Relaxed structures: ZrTa4C5

One point defect at a time was put into ZrTa4C5: C vacancy (site 3 of 3); Zr vacancy. The perfect cell has 40 atoms. Its lattice was held, and the atoms relaxed.

A neutral C vacancy (site 3 of 3) in ZrTa4C5 (R-3m), 40-atom cell, relaxed in r2SCAN (VASP):
{"group": "R-3m", "cell": {"a": 6.379, "c": 39.099}, "sites": [["C", "6c", 0, 0, 0.2029], ["C", "6c", 0, 0, 0.3976], ["C", "9e", 0, 0.5, 0], ["C", "18h", 0.0003, 0.5002, 0.7972], ["C", "18h", 0.0004, 0.5002, 0.6015], ["Ta", "6c", 0, 0, 0.0979], ["Ta", "6c", 0, 0, 0.3008], ["Ta", "18h", 0.0022, 0.5011, 0.902], ["Ta", "18h", 0.0075, 0.5037, 0.2999], ["Zr", "3b", 0, 0, 0.5], ["Zr", "9d", 0, 0.5, 0.5]]}

A neutral C vacancy (site 3 of 3) in ZrTa4C5 (R-3m), 40-atom cell, relaxed in PBEsol (VASP):
{"group": "R-3m", "cell": {"a": 6.34, "c": 38.872}, "sites": [["C", "6c", 0, 0, 0.2028], ["C", "6c", 0, 0, 0.3977], ["C", "9e", 0, 0.5, 0], ["C", "18h", 0.0003, 0.5001, 0.7972], ["C", "18h", 0.0007, 0.5003, 0.6015], ["Ta", "6c", 0, 0, 0.0979], ["Ta", "6c", 0, 0, 0.3008], ["Ta", "18h", 0.0019, 0.5009, 0.9019], ["Ta", "18h", 0.0078, 0.5039, 0.2998], ["Zr", "3b", 0, 0, 0.5], ["Zr", "9d", 0, 0.5, 0.5]]}

A neutral Zr vacancy in ZrTa4C5 (R-3m), 40-atom cell, relaxed in r2SCAN (VASP):
{"group": "R-3m", "cell": {"a": 6.379, "c": 39.099}, "sites": [["C", "3b", 0, 0, 0.5], ["C", "6c", 0, 0, 0.1009], ["C", "6c", 0, 0, 0.2974], ["C", "9d", 0, 0.5, 0.5], ["C", "18h", 0.0016, 0.5008, 0.8987], ["C", "18h", 0.0064, 0.5032, 0.2958], ["Ta", "6c", 0, 0, 0.1997], ["Ta", "6c", 0, 0, 0.4025], ["Ta", "18h", 0.0043, 0.5021, 0.8012], ["Ta", "18h", 0.0079, 0.5039, 0.6002], ["Zr", "9e", 0, 0.5, 0]]}

A neutral Zr vacancy in ZrTa4C5 (R-3m), 40-atom cell, relaxed in PBEsol (VASP):
{"group": "R-3m", "cell": {"a": 6.34, "c": 38.872}, "sites": [["C", "3a", 0, 0, 0], ["C", "6c", 0, 0, 0.2025], ["C", "6c", 0, 0, 0.3991], ["C", "9e", 0, 0.5, 0], ["C", "18h", 0.0014, 0.5007, 0.3988], ["C", "18h", 0.0049, 0.5025, 0.7962], ["Ta", "6c", 0, 0, 0.0976], ["Ta", "6c", 0, 0, 0.3004], ["Ta", "18h", 0.0031, 0.5016, 0.301], ["Ta", "18h", 0.0066, 0.5033, 0.0999], ["Zr", "9d", 0, 0.5, 0.5]]}
